CdBe4S4Te (R3m)

CdBe4S4Te was modelled from CdZn4S4Te (R3m; itself made from ZnS by substitution) by replacing Zn by Be.

Method
VASP relaxed the cell in PBE, with PBE PAW potentials (Be, S, Cd, Te), a 450 eV cutoff, Gaussian smearing of 0.02 eV. A copy was also relaxed with the machine-learned potential MACE-MPA-0.

Computing times, on virtual CPUs of a shared server
Method | k-points | One run
PBE (VASP) | 8×8×8 | 4.1 min on 1 CPU
MACE-MPA-0 | n/a | under 1 s on 1 CPU
One run is the wall time to compute the 10-atom cell from scratch, at fixed geometry with those k-points, plus any analysis of its bands, orbitals and charges, which differs between methods.

Spin-orbit coupling is left out of the properties listed below, though the crystal holds Te. The formation energy's elemental references include the S8 molecule.

Structure
The crystal is trigonal (R3m). Its primitive cell in fractional coordinates:
a, b, c = 3.691, 3.691, 15.563 Å; α, β, γ = 90°, 96.81°, 120°
S 0.6108 0.3054 0.9162
S 0.826 0.913 0.739
S 0.0406 0.5203 0.5608
S 0.1084 0.0542 0.1626
Be 0.5206 0.2603 0.7809
Be 0.7354 0.8677 0.6031
Be 0.9503 0.4752 0.4255
Be 0.4685 0.7342 0.2027
Cd 0.9988 0.9994 0.9982
Te 0.5739 0.787 0.3609

Cd has 4 S at 2.48 to 2.53 Å.

Stability
At 0 K, MACE-MPA-0 finds no imaginary vibration in a supercell of 40 atoms.

Properties
Band gap (eV): PBE gives 1.24
Formation energy (eV/atom): PBE gives −0.696, MACE-MPA-0 gives −0.701
Volume per atom (Å³): PBE gives 18.19, MACE-MPA-0 gives 18.30
Bulk modulus (GPa): MACE-MPA-0 gives 67
Harmonic-mean electron mass (m_e): PBE gives 0.424
Harmonic-mean hole mass (m_e): PBE gives 0.35

In PBE the gap is direct; the valence edge is mainly Te p.